Relaxed structures: AgInCr2O8

One point defect at a time was put into AgInCr2O8: Ag-on-Cr antisite (site 2 of 2); H interstitial. The perfect cell has 24 atoms. Its lattice was held, and the atoms relaxed.

A neutral Ag-on-Cr antisite (site 2 of 2) in AgInCr2O8 (I-4), 24-atom cell, spin-polarized, relaxed in PBE (VASP) (doubtful):
24
Lattice="2.4799 2.4799 -5.8176 2.4799 2.4799 5.8176 4.9597 -4.9597 0" pbc="T T T"
Ag 2.48 2.48 -5.737
Cr 4.96 0 -5.607
O 6.1 -0.793 -4.648
O 3.82 0.793 -4.648
Cr 5.026 -2.429 -3.01
Cr 4.893 2.429 -3.01
O 5.943 -1.432 -2.021
O 3.976 1.432 -2.021
O 8.292 -0.721 -1.046
O 1.627 0.721 -1.046
O 3.282 -1.365 -0.701
O 6.637 1.365 -0.701
Ag 2.48 2.48 -0.551
Ag 4.96 0 0.455
O 6.043 -1.637 0.844
O 3.877 1.637 0.844
O 8.617 -0.797 1.848
O 1.302 0.797 1.848
O 3.741 -0.904 2.183
O 6.179 0.904 2.183
In 5.148 -2.493 2.778
In 4.771 2.493 2.778
O 6.754 -1.112 3.675
O 3.166 1.112 3.675

A neutral H interstitial in AgInCr2O8 (I-4), 24-atom cell, spin-polarized, relaxed in PBE (VASP) (doubtful):
25
Lattice="2.4799 2.4799 -5.8176 2.4799 2.4799 5.8176 4.9597 -4.9597 0" pbc="T T T"
Ag 2.467 2.453 -5.63
O 6.14 -0.668 -4.862
O 3.726 0.662 -4.83
Cr 4.988 -2.4 -2.896
In 2.547 0.037 -2.83
O 5.719 -1.137 -2.073
O 4.22 1.331 -2.019
O 1.753 1.313 -1.012
O 6.756 1.335 -0.952
O 3.16 -1.258 -0.941
O 8.074 -1.224 -0.932
Cr 2.458 -2.449 0.011
Cr 7.388 -2.442 -0.032
Ag 4.942 0.075 0.003
O 6.154 -1.79 0.896
O 3.621 1.862 0.922
O 3.673 -0.668 2.045
O 8.643 -0.73 2.074
O 6.173 0.741 2.102
O 1.21 0.798 2.07
In 4.862 -2.408 2.803
Cr 2.456 0.084 2.92
H 7.297 -2.191 3.667
O 6.655 -1.404 3.694
O 3.206 1.396 3.736
